Relaxed structures: MgHg2Te3

In MgHg2Te3, every Te atom was replaced by S or Se. Each began in the structure of MgHg2Te3, and the atoms and the lattice relaxed within its symmetry.

MgHg2Te3 (Cmc21), relaxed in BLYP (VASP):
{"group": "Cmc2_1", "cell": {"a": 14.303, "b": 8.264, "c": 7.857}, "sites": [["Hg", "8b", 0.1657, 0.3309, 0.4993], ["Mg", "4a", 0, 0.1648, 0.0003], ["Te", "4a", 0, 0.1563, 0.3649], ["Te", "8b", 0.1624, 0.3302, 0.8771]]}

MgHg2Te3 (Cmc21), relaxed in LDA (CP2K):
{"group": "Cmc2_1", "cell": {"a": 13.657, "b": 7.89, "c": 7.494}, "sites": [["Hg", "8b", 0.1671, 0.3317, 0.4996], ["Mg", "4a", 0, 0.1665, 0.9998], ["Te", "4a", 0, 0.1637, 0.3709], ["Te", "8b", 0.1655, 0.3338, 0.8739]]}

MgHg2S3 (Cmc21), relaxed in BLYP (VASP):
{"group": "Cmc2_1", "cell": {"a": 12.727, "b": 7.353, "c": 6.953}, "sites": [["Hg", "8b", 0.1642, 0.3289, 0.4981], ["Mg", "4a", 0, 0.1637, 0.0001], ["S", "4a", 0, 0.1474, 0.3587], ["S", "8b", 0.1588, 0.327, 0.8814]]}

MgHg2Se3 (Cmc21), relaxed in PBEsol (our DFT code):
{"group": "Cmc2_1", "cell": {"a": 12.842, "b": 7.423, "c": 7.026}, "sites": [["Hg", "8b", 0.1659, 0.3294, 0.4985], ["Mg", "4a", 0, 0.1665, 0.0006], ["Se", "4a", 0, 0.156, 0.3667], ["Se", "8b", 0.1627, 0.3321, 0.8768]]}

MgHg2Se3 (Cmc21), relaxed in BLYP (VASP):
{"group": "Cmc2_1", "cell": {"a": 13.342, "b": 7.712, "c": 7.31}, "sites": [["Hg", "8b", 0.1647, 0.3294, 0.4986], ["Mg", "4a", 0, 0.164, 0.0004], ["Se", "4a", 0, 0.1499, 0.3606], ["Se", "8b", 0.1599, 0.3282, 0.8799]]}

MgHg2Se3 (Cmc21), relaxed in LDA (CP2K):
{"group": "Cmc2_1", "cell": {"a": 12.737, "b": 7.376, "c": 6.992}, "sites": [["Hg", "8b", 0.1659, 0.3287, 0.4992], ["Mg", "4a", 0, 0.1676, 0.0004], ["Se", "4a", 0, 0.156, 0.367], ["Se", "8b", 0.1634, 0.3339, 0.876]]}
